Crystal record: AgMnV2O6 (Cmcm)

The starting structure is that of AgNbO3 (Cmcm), with the Ag on one of its sites replaced by Mn, and Nb replaced by V.

Method
VASP relaxed the atoms and the lattice in PBE+U, with PBE PAW potentials (O, V_pv, Mn_pv, Ag), a 520 eV cutoff, Gaussian smearing of 0.05 eV, U = 3.25 eV on V d, U = 3.9 eV on Mn d and 4×4×3 k-points along the computed cell's own vectors. r2SCAN was run once at that geometry, with no U, from the same starting spins. The spins are collinear and spin–orbit coupling is left out, so no moment has an orbital part. An atom's moment is the part within a sphere round it, so the atoms' moments needn't add up to the cell's. In a test, such moments on V to Ni lay typically 0.2 to 0.4 μB from measured ordered moments. In a test, a search of spin orders like the one below ended with antiparallel spins for three in four known antiferromagnets, and with parallel ones for seven in eight ferromagnets.

Computing times, on virtual CPUs of a shared server
Method | k-points | Work | Runs | Total CPU time
PBE+U (VASP) | 4×4×3 | 1 cell of 20 atoms, relaxed | 5 | 3.5 h
r2SCAN (VASP) | 4×4×3 | 1 cell of 20 atoms, fixed geometry | 1 | 36 min
A total includes any relaxation, mostly from another method's geometry, and further runs for band edges, spin states, other properties or references, whose cells and meshes can differ.

A machine-learned potential finds that the relaxed structure, once disturbed, distorts and gains about 35 meV per atom or more. In a metal, r2SCAN tends to overstate moments. The PBE+U formation energy is against the pure elements, each relaxed by the same method but with no U on V or Mn. It includes the fitted corrections of Wang et al. (2021) that the Materials Project uses: −0.687 eV for each O, −1.700 eV for each V and −1.668 eV for each Mn. In a test on known compounds, such values lay typically 0.05 eV per atom from measured enthalpies, and over 0.18 in one case of ten. It doesn't show whether the crystal is stable against other compounds.

Results
Net spin moment of the 20-atom cell: PBE+U gives 12.00 μB, r2SCAN gives 12.00 μB
Formation energy: PBE+U gives −1.889 eV/atom
Volume: PBE+U gives 10.71 Å³ per atom

In PBE+U the state given has parallel spins, and no gap or one of under 0.1 eV. Its spins started with sizes of 3 μB on V and 5 μB on Mn. The crystal was first relaxed from a start with parallel spins, and two other patterns of signs were then tried at that geometry. The first state is the one given. The nearest other had antiparallel spins that don't cancel, with a net moment of 8.00 μB for this cell, and lay 12 meV per atom of Mn or V above it. An order that wasn't tried may lie lower. The relaxation kept the symmetry of the atoms and their starting spins. Any distortions of under 0.02 Å were then averaged out.

Structure
The crystal is orthorhombic (Cmcm). Its 20-atom cell in POSCAR format:
AgMnV2O6
1.0
3.7043 -3.8652 0
3.7043 3.8652 0
0 0 7.478
O V Mn Ag
12 4 2 2
Direct
0.6865 0.6865 0
0.6865 0.6865 0.5
0.3135 0.3135 0
0.3135 0.3135 0.5
0.7885 0.2115 0.9501
0.2115 0.7885 0.0499
0.7885 0.2115 0.5499
0.2115 0.7885 0.4501
0.4455 0.9475 0.75
0.9475 0.4455 0.25
0.5545 0.0525 0.25
0.0525 0.5545 0.75
0.5 0 0
0 0.5 0
0.5 0 0.5
0 0.5 0.5
0.4874 0.5126 0.75
0.5126 0.4874 0.25
0.0081 0.9919 0.75
0.9919 0.0081 0.25

Spin moments in μB, in the same order of atoms:
PBE+U: −0.06 −0.06 −0.06 −0.06 −0.10 −0.10 −0.10 −0.10 −0.08 −0.08 −0.08 −0.08 0.86 0.86 0.86 0.86 4.62 4.62 −0.09 −0.09
r2SCAN: −0.03 −0.03 −0.03 −0.03 −0.08 −0.08 −0.08 −0.08 −0.04 −0.04 −0.04 −0.04 0.78 0.78 0.78 0.78 4.53 4.53 −0.06 −0.06